Crystal record: SnGeSTe (Pm)

The starting structure is that of GeTe (Pnma), with 1/2 of the Te replaced by S and 1/2 of the Ge replaced by Sn in one ordered arrangement.

Structure relaxed by r2SCAN+rVV10 in the program VASP. Also run on that structure: the hybrid HSE06 (VASP) and TM (VASP). Relaxed separately: rev-vdW-DF2 (VASP).

Computing times, on virtual CPUs of a shared AMD EPYC server
Method | k-points | One run
r2SCAN+rVV10 (VASP) | 6×7×3 | 4 min on 2 CPUs
rev-vdW-DF2 (VASP) | 6×7×3 | 1.9 min on 2 CPUs
TM (VASP) | 6×7×3 | 4.5 min on 2 CPUs
TPSS (VASP) | 6×7×3 | 5.2 min on 2 CPUs
r2SCAN0 (VASP) | 3×4×1 | 2.7 min on 4 CPUs
HSE06 (VASP) | 4×4×2 | 7.5 min on 16 CPUs
One run is the wall time to compute the 8-atom cell from scratch, at fixed geometry with those k-points, plus any analysis of its bands, orbitals and charges, which differs between methods. Semilocal runs correct the energies, forces and stresses of HSE06 (VASP) for a coarse k-mesh, and a single run's time leaves them out.

Spin-orbit coupling is left out of the properties listed below, though the crystal holds Te. The formation energy's elemental references include the S8 molecule. TM is Tao and Mo's meta-GGA, which comes from an expansion of the density matrix. TM typically makes a semiconductor's gap 1.0 eV too narrow. The HSE06 k-mesh is coarse, which can put its gap about 0.05 eV off.

Property | r2SCAN+rVV10 | HSE06 | rev-vdW-DF2 | TM
Band gap (eV) | 0.63 | 0.83 | 0.35 | 0.49
Formation energy (eV/atom) | −0.251 | n/a | −0.296 | n/a
Volume per atom (Å³) | 26.53 | n/a | 26.46 | n/a
Harmonic-mean electron mass (m_e) | 0.305 | 0.295 | 0.271 | 0.312
Harmonic-mean hole mass (m_e) | 0.27 | 0.25 | 0.23 | 0.28

In r2SCAN+rVV10 the gap is indirect. r2SCAN0 typically makes a semiconductor's gap 0.7 eV too wide. The hybrid r2SCAN0 in the program VASP disagrees on the band gap, giving 1.54 eV.

The crystal is monoclinic, Pm (No. 6), with a = 4.694 Å, b = 4.024 Å, c = 11.238 Å, β = 90.9°. Its sites are S 1b (0.987, 1/2, 0.6668), 1a (0.457, 0, 0.8499); Ge 1b (0.400, 1/2, 0.3863), 1b (0.139, 1/2, 0.8696); Sn 1a (0.623, 0, 0.6265), 1a (0.909, 0, 0.0934); Te 1b (0.478, 1/2, 0.1449), 1a (0.007, 0, 0.3626).